Crystal record: Ta8N5 (P4/mmm)

The starting structure is that of Nb8N5 (P4/mmm), with Nb replaced by Ta.

Method
GPAW relaxed the cell in PBEsol, with GPAW's PBE PAW data sets, plane waves to 850 eV, Gaussian smearing of 0.1 eV. A copy was also relaxed with the machine-learned potential PET-MAD-S 1.6.

Computing times, on virtual CPUs of a shared server
Method | k-points | One run
PBEsol (GPAW) | 8×8×4 | 3.5 min on 8 CPUs
r2SCAN+rVV10 (VASP) | 8×8×4 | not given
PET-MAD-S 1.6 | n/a | under 1 s on 1 CPU
One run is the wall time to compute the 13-atom cell from scratch, at fixed geometry with those k-points, plus any analysis of its bands, orbitals and charges, which differs between methods.

The density of states is a broadened average over interpolated bands, and can be 20% or more from the value at the Fermi level itself.

Structure
data_Ta8N5
_symmetry_space_group_name_H-M 'P4/mmm'
_symmetry_Int_Tables_number 123
_cell_length_a 4.31
_cell_length_b 4.31
_cell_length_c 8.678
_cell_angle_alpha 90
_cell_angle_beta 90
_cell_angle_gamma 90
loop_
_atom_site_label
_atom_site_fract_x
_atom_site_fract_y
_atom_site_fract_z
N1 0 0.5 0.2483
N2 0 0 0
Ta1 0.5 0.5 0.2491
Ta2 0 0 0.255
Ta3 0 0.5 0.5
Ta4 0 0.5 0

Stability
At 0 K, PET-MAD-S 1.6 finds no imaginary vibration in a supercell of 52 atoms.

Properties
Formation energy (eV/atom): PBEsol gives −0.978, PET-MAD-S 1.6 gives −0.987
Bulk modulus (GPa): PET-MAD-S 1.6 gives 255
Density of states within 0.4 eV of E_F (states/eV per atom): PBEsol gives 0.52